Relaxed structures: Cd3Hg2ZnS6

One point defect at a time was put into Cd3Hg2ZnS6: Cd vacancy (site 2 of 3); Hg vacancy (site 2 of 2). The perfect cell has 48 atoms. Its lattice was held, and the atoms relaxed.

Cd3Hg2ZnS6 (P3m1), relaxed in r2SCAN+D3(BJ):
{"group": "P3m1", "cell": {"a": 4.081, "c": 20.163}, "sites": [["Cd", "1a", 0, 0, 0.5089], ["Cd", "1a", 0, 0, 0.825], ["Cd", "1c", "2/3", "1/3", 0.3391], ["Hg", "1a", 0, 0, 0.1694], ["Hg", "1c", "2/3", "1/3", 0.9971], ["S", "1a", 0, 0, 0.2952], ["S", "1a", 0, 0, 0.6345], ["S", "1a", 0, 0, 0.9503], ["S", "1c", "2/3", "1/3", 0.1227], ["S", "1c", "2/3", "1/3", 0.4643], ["S", "1c", "2/3", "1/3", 0.7813], ["Zn", "1c", "2/3", "1/3", 0.6662]]}

A neutral Cd vacancy (site 2 of 3) in Cd3Hg2ZnS6 (P3m1), 48-atom cell, relaxed in r2SCAN:
{"group": "P3m1", "cell": {"a": 8.211, "c": 20.246}, "sites": [["Cd", "1c", "2/3", "1/3", 0.5049], ["Cd", "1c", "2/3", "1/3", 0.8243], ["Cd", "3d", 0.0072, 0.5036, 0.3375], ["Cd", "3d", 0.1599, 0.3197, 0.5054], ["Cd", "3d", 0.1669, 0.3339, 0.8237], ["Hg", "1a", 0, 0, 0.9974], ["Hg", "1c", "2/3", "1/3", 0.1705], ["Hg", "3d", 0.0002, 0.5001, 0.9993], ["Hg", "3d", 0.1647, 0.3294, 0.1783], ["S", "1a", 0, 0, 0.1223], ["S", "1a", 0, 0, 0.4558], ["S", "1a", 0, 0, 0.7812], ["S", "1c", "2/3", "1/3", 0.2954], ["S", "1c", "2/3", "1/3", 0.6325], ["S", "1c", "2/3", "1/3", 0.951], ["S", "3d", 0.0026, 0.5013, 0.4636], ["S", "3d", 0.0039, 0.5019, 0.1242], ["S", "3d", 0.1588, 0.3176, 0.2988], ["S", "3d", 0.1665, 0.333, 0.6331], ["S", "3d", 0.1671, 0.3342, 0.9504], ["S", "3d", 0.5002, 0.0004, 0.7806], ["Zn", "1a", 0, 0, 0.6647], ["Zn", "3d", 0.0001, 0.5001, 0.664]]}

A neutral Cd vacancy (site 2 of 3) in Cd3Hg2ZnS6 (P3m1), 48-atom cell, relaxed in PBEsol:
{"group": "P3m1", "cell": {"a": 8.14, "c": 20.063}, "sites": [["Cd", "1c", "2/3", "1/3", 0.5043], ["Cd", "1c", "2/3", "1/3", 0.8246], ["Cd", "3d", 0.0089, 0.5044, 0.3371], ["Cd", "3d", 0.1593, 0.3186, 0.5051], ["Cd", "3d", 0.167, 0.334, 0.8242], ["Hg", "1a", 0, 0, 0.9979], ["Hg", "1c", "2/3", "1/3", 0.1711], ["Hg", "3d", 0.0003, 0.5001, 0.9995], ["Hg", "3d", 0.1651, 0.3302, 0.1781], ["S", "1a", 0, 0, 0.1229], ["S", "1a", 0, 0, 0.4538], ["S", "1a", 0, 0, 0.7815], ["S", "1c", "2/3", "1/3", 0.2959], ["S", "1c", "2/3", "1/3", 0.6321], ["S", "1c", "2/3", "1/3", 0.9514], ["S", "3d", 0.003, 0.5015, 0.4634], ["S", "3d", 0.0036, 0.5018, 0.1246], ["S", "3d", 0.1573, 0.3146, 0.2992], ["S", "3d", 0.1664, 0.3329, 0.6327], ["S", "3d", 0.167, 0.3341, 0.9509], ["S", "3d", 0.5002, 0.0004, 0.7808], ["Zn", "1a", 0, 0, 0.6645], ["Zn", "3d", 0, 0.5, 0.6636]]}

A neutral Cd vacancy (site 2 of 3) in Cd3Hg2ZnS6 (P3m1), 48-atom cell, relaxed in r2SCAN+D3(BJ):
{"group": "P3m1", "cell": {"a": 8.162, "c": 20.163}, "sites": [["Cd", "1c", "2/3", "1/3", 0.5047], ["Cd", "1c", "2/3", "1/3", 0.8245], ["Cd", "3d", 0.0079, 0.504, 0.3374], ["Cd", "3d", 0.159, 0.3181, 0.5052], ["Cd", "3d", 0.1671, 0.3342, 0.8237], ["Hg", "1a", 0, 0, 0.9972], ["Hg", "1c", "2/3", "1/3", 0.1705], ["Hg", "3d", 0.0004, 0.5002, 0], ["Hg", "3d", 0.1641, 0.3282, 0.1793], ["S", "1a", 0, 0, 0.1221], ["S", "1a", 0, 0, 0.4533], ["S", "1a", 0, 0, 0.781], ["S", "1c", "2/3", "1/3", 0.2954], ["S", "1c", "2/3", "1/3", 0.6322], ["S", "1c", "2/3", "1/3", 0.9511], ["S", "3d", 0.003, 0.5015, 0.4636], ["S", "3d", 0.0048, 0.5024, 0.1247], ["S", "3d", 0.1566, 0.3131, 0.2998], ["S", "3d", 0.1664, 0.3327, 0.6327], ["S", "3d", 0.1673, 0.3346, 0.9502], ["S", "3d", 0.5003, 0.0006, 0.7802], ["Zn", "1a", 0, 0, 0.6645], ["Zn", "3d", 0, 0.5, 0.6635]]}

A neutral Hg vacancy (site 2 of 2) in Cd3Hg2ZnS6 (P3m1), 48-atom cell, relaxed in r2SCAN:
{"group": "P3m1", "cell": {"a": 8.211, "c": 20.246}, "sites": [["Cd", "1a", 0, 0, 0.339], ["Cd", "1c", "2/3", "1/3", 0.5098], ["Cd", "1c", "2/3", "1/3", 0.8284], ["Cd", "3d", 0.1655, 0.331, 0.8309], ["Cd", "3d", 0.1673, 0.3347, 0.5091], ["Cd", "3d", 0.5015, 0.0031, 0.3371], ["Hg", "1c", "2/3", "1/3", 0.1599], ["Hg", "3d", 0.0187, 0.5093, 0.99], ["Hg", "3d", 0.1576, 0.3152, 0.1667], ["S", "1a", 0, 0, 0.1122], ["S", "1a", 0, 0, 0.4648], ["S", "1a", 0, 0, 0.783], ["S", "1c", "2/3", "1/3", 0.2902], ["S", "1c", "2/3", "1/3", 0.6362], ["S", "1c", "2/3", "1/3", 0.9549], ["S", "3d", 0.0015, 0.5008, 0.7849], ["S", "3d", 0.0056, 0.5028, 0.1212], ["S", "3d", 0.155, 0.31, 0.9559], ["S", "3d", 0.1665, 0.333, 0.2936], ["S", "3d", 0.167, 0.334, 0.6356], ["S", "3d", 0.5004, 0.0008, 0.4634], ["Zn", "1a", 0, 0, 0.668], ["Zn", "3d", 0.0006, 0.5003, 0.6692]]}

A neutral Hg vacancy (site 2 of 2) in Cd3Hg2ZnS6 (P3m1), 48-atom cell, relaxed in PBEsol:
{"group": "P3m1", "cell": {"a": 8.14, "c": 20.063}, "sites": [["Cd", "1a", 0, 0, 0.3388], ["Cd", "1c", "2/3", "1/3", 0.5097], ["Cd", "1c", "2/3", "1/3", 0.8287], ["Cd", "3d", 0.1655, 0.3309, 0.8318], ["Cd", "3d", 0.1673, 0.3346, 0.509], ["Cd", "3d", 0.5012, 0.0023, 0.337], ["Hg", "1c", "2/3", "1/3", 0.1608], ["Hg", "3d", 0.0184, 0.5092, 0.99], ["Hg", "3d", 0.158, 0.3159, 0.166], ["S", "1a", 0, 0, 0.1114], ["S", "1a", 0, 0, 0.4646], ["S", "1a", 0, 0, 0.7834], ["S", "1c", "2/3", "1/3", 0.2903], ["S", "1c", "2/3", "1/3", 0.6361], ["S", "1c", "2/3", "1/3", 0.9551], ["S", "3d", 0.0019, 0.5009, 0.7853], ["S", "3d", 0.005, 0.5025, 0.1209], ["S", "3d", 0.1538, 0.3075, 0.9566], ["S", "3d", 0.1664, 0.3328, 0.2931], ["S", "3d", 0.167, 0.334, 0.6355], ["S", "3d", 0.5004, 0.0007, 0.4633], ["Zn", "1a", 0, 0, 0.6679], ["Zn", "3d", 0.0006, 0.5003, 0.6691]]}

A neutral Hg vacancy (site 2 of 2) in Cd3Hg2ZnS6 (P3m1), 48-atom cell, relaxed in r2SCAN+D3(BJ):
{"group": "P3m1", "cell": {"a": 8.162, "c": 20.163}, "sites": [["Cd", "1a", 0, 0, 0.3394], ["Cd", "1c", "2/3", "1/3", 0.5102], ["Cd", "1c", "2/3", "1/3", 0.8287], ["Cd", "3d", 0.1651, 0.3301, 0.8318], ["Cd", "3d", 0.1675, 0.3351, 0.5094], ["Cd", "3d", 0.5018, 0.0035, 0.3369], ["Hg", "1c", "2/3", "1/3", 0.1589], ["Hg", "3d", 0.02, 0.51, 0.9896], ["Hg", "3d", 0.1568, 0.3135, 0.1665], ["S", "1a", 0, 0, 0.11], ["S", "1a", 0, 0, 0.4649], ["S", "1a", 0, 0, 0.7828], ["S", "1c", "2/3", "1/3", 0.2893], ["S", "1c", "2/3", "1/3", 0.6366], ["S", "1c", "2/3", "1/3", 0.9552], ["S", "3d", 0.0021, 0.501, 0.7853], ["S", "3d", 0.0063, 0.5032, 0.1209], ["S", "3d", 0.1527, 0.3055, 0.9567], ["S", "3d", 0.1663, 0.3327, 0.2931], ["S", "3d", 0.1671, 0.3342, 0.6357], ["S", "3d", 0.5005, 0.001, 0.4631], ["Zn", "1a", 0, 0, 0.6678], ["Zn", "3d", 0.0008, 0.5004, 0.6694]]}
